Relaxed structures: W3MoSe8

A uniaxial stress strained W3MoSe8 along [100]. Positive strain is tensile. Indices refer to the conventional cell of the ordered crystal (Pmm2). On the hexagonal axes of the simpler crystal in which Mo and W aren't told apart, [100] is of the type <11-20>. The atoms and the rest of the lattice relaxed, so that the only stress is the imposed one.

W3MoSe8 (Pmm2), -1.6% uniaxial strain along [100], relaxed in rev-vdW-DF2 (VASP):
{"group": "Pmm2", "cell": {"a": 3.249, "b": 13.113, "c": 5.739}, "sites": [["Mo", "1a", 0, 0, 0.1679], ["Se", "2g", 0, 0.1288, 0.8351], ["Se", "2g", 0, 0.3707, 0.1652], ["Se", "2h", 0.5, 0.1289, 0.3346], ["Se", "2h", 0.5, 0.3707, 0.6652], ["W", "1b", 0, 0.5, 0.8332], ["W", "1c", 0.5, 0, 0.6658], ["W", "1d", 0.5, 0.5, 0.3332]]}

W3MoSe8 (Pmm2), -0.8% uniaxial strain along [100], relaxed in rev-vdW-DF2 (VASP):
{"group": "Pmm2", "cell": {"a": 3.276, "b": 13.094, "c": 5.73}, "sites": [["Mo", "1a", 0, 0, 0.1679], ["Se", "2g", 0, 0.1287, 0.8345], ["Se", "2g", 0, 0.3708, 0.1657], ["Se", "2h", 0.5, 0.1288, 0.3341], ["Se", "2h", 0.5, 0.3708, 0.6657], ["W", "1b", 0, 0.5, 0.8331], ["W", "1c", 0.5, 0, 0.6659], ["W", "1d", 0.5, 0.5, 0.333]]}

W3MoSe8 (Pmm2), +0.8% uniaxial strain along [100], relaxed in rev-vdW-DF2 (VASP):
{"group": "Pmm2", "cell": {"a": 3.329, "b": 13.055, "c": 5.712}, "sites": [["Mo", "1a", 0, 0, 0.1671], ["Se", "2g", 0, 0.1285, 0.8324], ["Se", "2g", 0, 0.3711, 0.1678], ["Se", "2h", 0.5, 0.1286, 0.3321], ["Se", "2h", 0.5, 0.3711, 0.6677], ["W", "1b", 0, 0.5, 0.8338], ["W", "1c", 0.5, 0, 0.6653], ["W", "1d", 0.5, 0.5, 0.3338]]}

W3MoSe8 (Pmm2), +1.6% uniaxial strain along [100], relaxed in rev-vdW-DF2 (VASP):
{"group": "Pmm2", "cell": {"a": 3.355, "b": 13.036, "c": 5.703}, "sites": [["Mo", "1a", 0, 0, 0.1666], ["Se", "2g", 0, 0.1284, 0.8313], ["Se", "2g", 0, 0.3712, 0.1689], ["Se", "2h", 0.5, 0.1285, 0.331], ["Se", "2h", 0.5, 0.3712, 0.6688], ["W", "1b", 0, 0.5, 0.8342], ["W", "1c", 0.5, 0, 0.6649], ["W", "1d", 0.5, 0.5, 0.3342]]}

W3MoSe8 (Pmm2), +1.6% uniaxial strain along [100], other dimensions held, relaxed in rev-vdW-DF2 (VASP):
{"group": "Pmm2", "cell": {"a": 3.355, "b": 13.073, "c": 5.719}, "sites": [["Mo", "1a", 0, 0, 0.1669], ["Se", "2g", 0, 0.1279, 0.8317], ["Se", "2g", 0, 0.3716, 0.1684], ["Se", "2h", 0.5, 0.128, 0.3315], ["Se", "2h", 0.5, 0.3716, 0.6684], ["W", "1b", 0, 0.5, 0.834], ["W", "1c", 0.5, 0, 0.6651], ["W", "1d", 0.5, 0.5, 0.334]]}
